Relaxed structures: CoNiGeSi

Biaxial strain was applied to CoNiGeSi in the (010) plane. Positive strain is tensile. Indices refer to the conventional cell of the ordered crystal (P21). The atoms and the rest of the lattice relaxed, so that the only stress is the imposed one.

CoNiGeSi (P21), -3% biaxial strain in the (010) plane, relaxed in PBEsol (GPAW) (doubtful):
{"group": "P2_1", "cell": {"a": 4.377, "b": 4.699, "c": 4.388, "beta": 90.79}, "sites": [["Co", "2a", 0.3546, 0.6464, 0.6188], ["Ge", "2a", 0.1593, 0.1549, 0.5931], ["Ni", "2a", 0.1491, 0.3598, 0.0995], ["Si", "2a", 0.3478, 0.8389, 0.0984]]}

CoNiGeSi (P21), -1.5% biaxial strain in the (010) plane, relaxed in PBEsol (GPAW) (doubtful):
{"group": "P2_1", "cell": {"a": 4.444, "b": 4.607, "c": 4.456, "beta": 90.79}, "sites": [["Co", "2a", 0.3569, 0.6464, 0.6171], ["Ge", "2a", 0.159, 0.1549, 0.592], ["Ni", "2a", 0.1477, 0.3585, 0.0978], ["Si", "2a", 0.3482, 0.8402, 0.0955]]}

CoNiGeSi (P21), +1.5% biaxial strain in the (010) plane, relaxed in PBEsol (GPAW):
{"group": "P2_1", "cell": {"a": 4.58, "b": 4.471, "c": 4.592, "beta": 90.79}, "sites": [["Co", "2a", 0.3622, 0.6445, 0.6181], ["Ge", "2a", 0.1603, 0.154, 0.591], ["Ni", "2a", 0.1451, 0.3591, 0.0969], ["Si", "2a", 0.3476, 0.8424, 0.0912]]}

CoNiGeSi (P21), +3% biaxial strain in the (010) plane, relaxed in PBEsol (GPAW):
{"group": "P2_1", "cell": {"a": 4.647, "b": 4.417, "c": 4.66, "beta": 90.79}, "sites": [["Co", "2a", 0.3663, 0.643, 0.6212], ["Ge", "2a", 0.1619, 0.1534, 0.5911], ["Ni", "2a", 0.1431, 0.3602, 0.0977], ["Si", "2a", 0.3465, 0.8434, 0.0894]]}

CoNiGeSi (P21), +3% biaxial strain in the (010) plane, other dimensions held, relaxed in PBEsol (GPAW):
{"group": "P2_1", "cell": {"a": 4.647, "b": 4.533, "c": 4.66, "beta": 90.79}, "sites": [["Co", "2a", 0.3674, 0.6407, 0.6245], ["Ge", "2a", 0.1626, 0.1546, 0.5905], ["Ni", "2a", 0.142, 0.3629, 0.1001], ["Si", "2a", 0.3461, 0.8418, 0.0889]]}
